Relaxed structures: MnO

In MnO, every Mn atom was replaced by Fe, Co or Ni. Each began in the structure of MnO, and the atoms and the lattice relaxed within its symmetry.

NiO (Fm-3m), held on the lattice of MnO, spin-polarized, relaxed in PBEsol (VASP):
{"group": "Fm-3m", "cell": {"a": 4.342}, "sites": [["Ni", "4a", 0, 0, 0], ["O", "4b", 0, 0, 0.5]]}
